Relaxed structures: LaBiO2Se

A uniaxial stress strained LaBiO2Se along [001]. Positive strain is tensile. Indices refer to the conventional cell of the ordered crystal (P21/m). The atoms and the rest of the lattice relaxed, so that the only stress is the imposed one.

LaBiO2Se (P21/m), -3% uniaxial strain along [001], relaxed in r2SCAN:
{"group": "P2_1/m", "cell": {"a": 6.876, "b": 4.152, "c": 7.643, "beta": 105.61}, "sites": [["Bi", "2e", 0.1863, 0.75, 0.9285], ["La", "2e", 0.1907, 0.75, 0.4147], ["O", "2e", 0.0032, 0.75, 0.6334], ["O", "2e", 0.0266, 0.25, 0.8897], ["Se", "2e", 0.4438, 0.25, 0.2471]]}

LaBiO2Se (P21/m), -3% uniaxial strain along [001], relaxed in PBEsol:
{"group": "P2_1/m", "cell": {"a": 6.808, "b": 4.117, "c": 7.599, "beta": 106.1}, "sites": [["Bi", "2e", 0.1922, 0.75, 0.9333], ["La", "2e", 0.1886, 0.75, 0.4157], ["O", "2e", 0.0007, 0.75, 0.6306], ["O", "2e", 0.0264, 0.25, 0.8878], ["Se", "2e", 0.4416, 0.25, 0.243]]}

LaBiO2Se (P21/m), -1.5% uniaxial strain along [001], relaxed in r2SCAN:
{"group": "P2_1/m", "cell": {"a": 6.859, "b": 4.128, "c": 7.761, "beta": 106.1}, "sites": [["Bi", "2e", 0.1864, 0.75, 0.9294], ["La", "2e", 0.19, 0.75, 0.415], ["O", "2e", 0.0052, 0.75, 0.6338], ["O", "2e", 0.0239, 0.25, 0.8894], ["Se", "2e", 0.4433, 0.25, 0.2471]]}

LaBiO2Se (P21/m), -1.5% uniaxial strain along [001], relaxed in PBEsol:
{"group": "P2_1/m", "cell": {"a": 6.791, "b": 4.094, "c": 7.716, "beta": 106.59}, "sites": [["Bi", "2e", 0.1926, 0.75, 0.9346], ["La", "2e", 0.1877, 0.75, 0.4159], ["O", "2e", 0.0029, 0.75, 0.6308], ["O", "2e", 0.0236, 0.25, 0.8874], ["Se", "2e", 0.4411, 0.25, 0.2426]]}

LaBiO2Se (P21/m), +1.5% uniaxial strain along [001], relaxed in r2SCAN:
{"group": "P2_1/m", "cell": {"a": 6.834, "b": 4.083, "c": 7.997, "beta": 107.15}, "sites": [["Bi", "2e", 0.1869, 0.75, 0.9322], ["La", "2e", 0.1882, 0.75, 0.4155], ["O", "2e", 0.0088, 0.75, 0.6346], ["O", "2e", 0.019, 0.25, 0.8892], ["Se", "2e", 0.4419, 0.25, 0.2473]]}

LaBiO2Se (P21/m), +1.5% uniaxial strain along [001], relaxed in PBEsol:
{"group": "P2_1/m", "cell": {"a": 6.765, "b": 4.049, "c": 7.951, "beta": 107.62}, "sites": [["Bi", "2e", 0.1937, 0.75, 0.9383], ["La", "2e", 0.1855, 0.75, 0.4162], ["O", "2e", 0.0067, 0.75, 0.631], ["O", "2e", 0.0185, 0.25, 0.8868], ["Se", "2e", 0.4402, 0.25, 0.2419]]}

LaBiO2Se (P21/m), +3% uniaxial strain along [001], relaxed in r2SCAN:
{"group": "P2_1/m", "cell": {"a": 6.83, "b": 4.06, "c": 8.116, "beta": 107.77}, "sites": [["Bi", "2e", 0.1875, 0.75, 0.9348], ["La", "2e", 0.1868, 0.75, 0.4158], ["O", "2e", 0.0101, 0.75, 0.6348], ["O", "2e", 0.0167, 0.25, 0.8893], ["Se", "2e", 0.441, 0.25, 0.2471]]}

LaBiO2Se (P21/m), +3% uniaxial strain along [001], relaxed in PBEsol:
{"group": "P2_1/m", "cell": {"a": 6.762, "b": 4.027, "c": 8.069, "beta": 108.24}, "sites": [["Bi", "2e", 0.1946, 0.75, 0.9416], ["La", "2e", 0.1839, 0.75, 0.4165], ["O", "2e", 0.008, 0.75, 0.6308], ["O", "2e", 0.0161, 0.25, 0.8868], ["Se", "2e", 0.4395, 0.25, 0.2413]]}

LaBiO2Se (P21/m), +3% uniaxial strain along [001], other dimensions held, relaxed in r2SCAN:
{"group": "P2_1/m", "cell": {"a": 6.859, "b": 4.106, "c": 8.116, "beta": 107.05}, "sites": [["Bi", "2e", 0.1835, 0.75, 0.93], ["La", "2e", 0.1873, 0.75, 0.4144], ["O", "2e", 0.0088, 0.75, 0.6347], ["O", "2e", 0.0178, 0.25, 0.889], ["Se", "2e", 0.4425, 0.25, 0.2491]]}

LaBiO2Se (P21/m), +3% uniaxial strain along [001], other dimensions held, relaxed in PBEsol:
{"group": "P2_1/m", "cell": {"a": 6.794, "b": 4.071, "c": 8.069, "beta": 107.57}, "sites": [["Bi", "2e", 0.1918, 0.75, 0.9387], ["La", "2e", 0.183, 0.75, 0.4151], ["O", "2e", 0.0066, 0.75, 0.6304], ["O", "2e", 0.0174, 0.25, 0.8864], ["Se", "2e", 0.4399, 0.25, 0.2415]]}
